Relaxed structures: Ni3Sn

In Ni3Sn, every Ni atom was replaced by Ti or Cu. Each began in the structure of Ni3Sn, and the atoms and the lattice relaxed within its symmetry.

Ni3Sn (P63/mmc), relaxed in PBE (CP2K):
{"group": "P6_3/mmc", "cell": {"a": 5.369, "c": 4.274}, "sites": [["Ni", "6h", 0.1583, 0.3166, 0.75], ["Sn", "2c", "1/3", "2/3", 0.25]]}

Ti3Sn (P63/mmc), relaxed in PBE (CP2K):
{"group": "P6_3/mmc", "cell": {"a": 5.943, "c": 4.788}, "sites": [["Sn", "2c", "1/3", "2/3", 0.25], ["Ti", "6h", 0.1634, 0.3267, 0.75]]}

Cu3Sn (P63/mmc), relaxed in PBE (CP2K):
{"group": "P6_3/mmc", "cell": {"a": 5.68, "c": 4.316}, "sites": [["Cu", "6h", 0.1532, 0.3064, 0.75], ["Sn", "2c", "1/3", "2/3", 0.25]]}

Cu3Sn (P63/mmc), held on the lattice of Ni3Sn, relaxed in PBEsol (our DFT code):
{"group": "P6_3/mmc", "cell": {"a": 5.231, "c": 4.192}, "sites": [["Cu", "6h", 0.1586, 0.3173, 0.75], ["Sn", "2c", "1/3", "2/3", 0.25]]}

Cu3Sn (P63/mmc), held on the lattice of Ni3Sn, relaxed in LDA (VASP):
{"group": "P6_3/mmc", "cell": {"a": 5.182, "c": 4.153}, "sites": [["Cu", "6h", 0.1584, 0.3168, 0.75], ["Sn", "2c", "1/3", "2/3", 0.25]]}

Cu3Sn (P63/mmc), held on the lattice of Ni3Sn, relaxed in r2SCAN (our DFT code):
{"group": "P6_3/mmc", "cell": {"a": 5.246, "c": 4.205}, "sites": [["Cu", "6h", 0.1585, 0.3171, 0.75], ["Sn", "2c", "1/3", "2/3", 0.25]]}

Cu3Sn (P63/mmc), held on the lattice of Ni3Sn, relaxed in PBE (CP2K):
{"group": "P6_3/mmc", "cell": {"a": 5.369, "c": 4.274}, "sites": [["Cu", "6h", 0.1574, 0.3147, 0.75], ["Sn", "2c", "1/3", "2/3", 0.25]]}
